BaSr3Cl8 (Pm-3m)

BaSr3Cl8 was derived from SrCl2 (Fm-3m) by replacing 25% of the Sr by Ba in an ordered pattern.

Method
VASP relaxed the cell in PBEsol, with PBE PAW potentials (Cl, Sr_sv, Ba_sv_GW), a 520 eV cutoff, Gaussian smearing of 0.02 eV. That geometry also served for the hybrid HSE06@PBE (GPAW).

Computing times, on virtual CPUs of a shared server
Method | k-points | One run
PBEsol (VASP) | 4×4×4 | not given
HSE06@PBE (GPAW) | 2×2×2 | 2.4 min on 2 CPUs
One run is the wall time to compute the 12-atom cell from scratch, at fixed geometry with those k-points, plus any analysis of its bands, orbitals and charges, which differs between methods.

The thermal expansion is from quasi-harmonic theory to first order, for the perfect crystal. Against 85 measured crystals, PBEsol's mean coefficient was typically 8% off in insulators and 12% in metals, mostly too low, and one time in ten a quarter off or more. The phonons were computed in supercells, with k-meshes of their own. The learned potential's expansion is only a rough guide: typically 10% off PBEsol's, and at times a third or more.

Structure
The crystal is cubic (Pm-3m). Its primitive cell in extended XYZ format, in Å:
12
Lattice="0 6.9962 0 0 0 6.9962 6.9962 0 0" pbc="T T T"
Cl 5.213 5.213 5.213
Cl 1.783 5.213 1.783
Cl 1.783 1.783 5.213
Cl 5.213 1.783 1.783
Cl 1.783 1.783 1.783
Cl 5.213 1.783 5.213
Cl 5.213 5.213 1.783
Cl 1.783 5.213 5.213
Ba 0 0 0
Sr 3.498 0 3.498
Sr 3.498 3.498 0
Sr 0 3.498 3.498

Stability
At 0 K, PBEsol finds no imaginary vibration at the zone centre. Its PBEsol energy of mixing from SrCl2 and BaCl2 in the Fm-3m structure is +5 meV/atom.

Properties
Method | Band gap (eV) | Formation energy (eV/atom) | Volume per atom (Å³) | Mean linear thermal expansion coefficient at 300 K (10⁻⁶/K)
PBEsol | 5.18 | −2.571 | 28.54 | 22.8
HSE06@PBE | 6.63 | n/a | n/a | n/a

In PBEsol the gap is direct in this ordered cell; the valence edge is mainly Cl p; the conduction edge is mainly Cl s and Sr s. Local-orbital PBE in the program SIESTA disagrees on the volume per atom, giving 30.56 Å³.